Relaxed structures: SnSi2O6

A uniaxial stress strained SnSi2O6 along [100]. Positive strain is tensile. Indices refer to the conventional cell of the ordered crystal (C2). The atoms and the rest of the lattice relaxed, so that the only stress is the imposed one.

SnSi2O6 (C2), -2% uniaxial strain along [100], relaxed in LDA (VASP):
{"group": "C2", "cell": {"a": 8.854, "b": 4.791, "c": 5.65, "beta": 90.53}, "sites": [["O", "4c", 0.0586, 0.3173, 0.7387], ["O", "4c", 0.1583, 0.7847, 0.1271], ["O", "4c", 0.2226, 0.8975, 0.5801], ["Si", "4c", 0.2251, 0.225, 0.6544], ["Sn", "2a", 0, 0.5512, 0]]}

SnSi2O6 (C2), -1% uniaxial strain along [100], relaxed in LDA (VASP):
{"group": "C2", "cell": {"a": 8.945, "b": 4.78, "c": 5.631, "beta": 90.6}, "sites": [["O", "4c", 0.0614, 0.3167, 0.7406], ["O", "4c", 0.1567, 0.786, 0.128], ["O", "4c", 0.224, 0.8964, 0.5817], ["Si", "4c", 0.2261, 0.225, 0.6553], ["Sn", "2a", 0, 0.552, 0]]}

SnSi2O6 (C2), +1% uniaxial strain along [100], relaxed in LDA (VASP):
{"group": "C2", "cell": {"a": 9.125, "b": 4.755, "c": 5.589, "beta": 90.59}, "sites": [["O", "4c", 0.0668, 0.3156, 0.7448], ["O", "4c", 0.1535, 0.7889, 0.1305], ["O", "4c", 0.2266, 0.8934, 0.5856], ["Si", "4c", 0.228, 0.2247, 0.6572], ["Sn", "2a", 0, 0.5546, 0]]}

SnSi2O6 (C2), +2% uniaxial strain along [100], relaxed in LDA (VASP):
{"group": "C2", "cell": {"a": 9.216, "b": 4.746, "c": 5.57, "beta": 90.63}, "sites": [["O", "4c", 0.0695, 0.3152, 0.747], ["O", "4c", 0.1521, 0.7896, 0.1315], ["O", "4c", 0.2277, 0.8928, 0.5869], ["Si", "4c", 0.2289, 0.2248, 0.6581], ["Sn", "2a", 0, 0.5551, 0]]}

SnSi2O6 (C2), +2% uniaxial strain along [100], other dimensions held, relaxed in LDA (VASP):
{"group": "C2", "cell": {"a": 9.216, "b": 4.769, "c": 5.611, "beta": 90.64}, "sites": [["O", "4c", 0.0703, 0.3157, 0.7479], ["O", "4c", 0.1515, 0.7859, 0.1323], ["O", "4c", 0.2273, 0.8964, 0.5836], ["Si", "4c", 0.2294, 0.2258, 0.6578], ["Sn", "2a", 0, 0.5523, 0]]}
